Relaxed structures: CdZnSSe

The amount of Sb in CdZnSSe was varied, by putting it in place of one Cd atom in cells of 36 and 16 atoms. In each cell the atoms and the lattice relaxed.

Sb substituting for Cd in CdZnSSe (P3m1), 11.1% Sb, relaxed in PBE:
{"group": "R3m", "cell": {"a": 12.199, "c": 20.962}, "sites": [["Cd", "3a", 0, 0, 0.5544], ["Cd", "3a", 0, 0, 0.8813], ["Cd", "18c", 0.0002, 0.3294, 0.2148], ["S", "3a", 0, 0, 0.0731], ["S", "3a", 0, 0, 0.4315], ["S", "3a", 0, 0, 0.7582], ["S", "18c", 0.0029, 0.3342, 0.7593], ["Sb", "3a", 0, 0, 0.2133], ["Se", "9b", 0.2196, 0.1098, 0.2789], ["Se", "9b", 0.2204, 0.4409, 0.273], ["Se", "9b", 0.2206, 0.4413, 0.6007], ["Zn", "9b", 0.2219, 0.4439, 0.0661], ["Zn", "9b", 0.222, 0.111, 0.053], ["Zn", "9b", 0.2222, 0.4443, 0.3927]]}
